Relaxed structures: PbSnSb2

Films of PbSnSb2 with (11-20) faces were cut to different thicknesses. Each has the bulk's composition, and bare surfaces. Indices refer to the conventional cell of the ordered crystal (R3m). The in-plane lattice was held at the bulk's, and all atoms relaxed.

PbSnSb2 (R3m), relaxed in LDA (VASP):
{"group": "R3m", "cell": {"a": 4.106, "c": 23.796}, "sites": [["Pb", "3a", 0, 0, 0.1056], ["Sb", "3a", 0, 0, 0.5227], ["Sb", "3a", 0, 0, 0.9377], ["Sn", "3a", 0, 0, 0.684]]}

The (11-20) surface of PbSnSb2 (R3m), 4.1 Å film, relaxed in LDA (VASP):
8
Lattice="8.2811 0.0658 0 -2.0888 6.7962 0 0 0 15.0726" pbc="T T F"
Sb 2.405 0.433 6.143
Sb 1.363 3.831 6.143
Sn -0.189 1.516 7.536
Pb 4.161 2.798 7.535
Sn -1.233 4.914 7.537
Pb 3.117 6.196 7.538
Sb 2.407 0.433 8.929
Sb 1.361 3.831 8.93

The (11-20) surface of PbSnSb2 (R3m), 6.2 Å film, relaxed in LDA (VASP):
12
Lattice="8.2811 0.0658 0 -2.0888 6.7962 0 0 0 17.1453" pbc="T T F"
Sb 0.471 3.824 6.323
Sb 1.28 6.667 6.378
Pb 4.782 2.52 6.762
Sn 6.299 5.248 7.058
Sb 1.66 0.63 8.573
Sn 7.385 2.543 8.573
Sb 2.544 3.512 8.573
Pb 3.502 6.516 8.573
Sn 6.299 5.248 10.087
Pb 4.782 2.52 10.383
Sb 0.471 3.824 10.823
Sb 1.28 6.667 10.767

The (11-20) surface of PbSnSb2 (R3m), 8.3 Å film, relaxed in LDA (VASP):
16
Lattice="8.2811 0.0658 0 -2.0888 6.7962 0 0 0 19.2179" pbc="T T F"
Pb 3.716 2.314 5.541
Sb 0.287 6.596 6.351
Sn 5.819 4.453 6.838
Sb 2.128 4.219 7.222
Pb 5.379 0.335 7.495
Sn -0.258 2.977 8.108
Sb 0.386 0.14 8.312
Sb 4.216 2.982 8.757
Sb 3.171 6.38 10.461
Sb -0.658 3.538 10.906
Sn -1.303 6.376 11.11
Pb 4.334 3.733 11.723
Sb 3.173 0.821 11.996
Sn 6.864 1.055 12.38
Sb 1.331 3.198 12.867
Pb 2.672 5.713 13.677
